Relaxed structures: LiNbO3

Films of LiNbO3 with (11-20) faces were cut to different thicknesses. Each has the bulk's composition, and bare surfaces. The in-plane lattice was held at the bulk's, and all atoms relaxed.

The (11-20) surface of LiNbO3 (R3c), 7.7 Å film, relaxed in PBEsol (Quantum ESPRESSO):
30
Lattice="7.5 -0.0032 0 -0.4869 5.4519 0 0 0 20.1396" pbc="T T F"
O 6.714 1.805 6.104
O 1.861 2.379 6.877
O 3.482 4.666 6.956
Li 5.398 0.558 7.271
Li 2.12 0.246 7.369
Nb 0.007 2.689 7.399
Nb 3.452 3.082 7.805
O 5.229 2.557 7.998
O -0.043 4.548 8.028
O 3.082 1.057 8.828
O 0.218 1.644 8.944
O 4.961 5.426 9.402
O 2.771 3.632 9.48
Li 5.64 2.098 9.891
Nb 6.992 5.4 9.947
Li 1.89 2.1 10.248
Nb 3.242 5.402 10.193
O 6.521 3.63 10.66
O 1.211 5.428 10.737
O 3.968 1.642 11.196
O 6.832 1.055 11.312
O 1.479 2.559 12.142
O 3.707 4.547 12.112
Nb 7.202 3.08 12.335
Nb 3.757 2.687 12.741
Li 5.87 0.245 12.771
Li 1.648 0.559 12.868
O -0.268 4.668 13.183
O 5.611 2.377 13.262
O 2.964 1.807 14.036
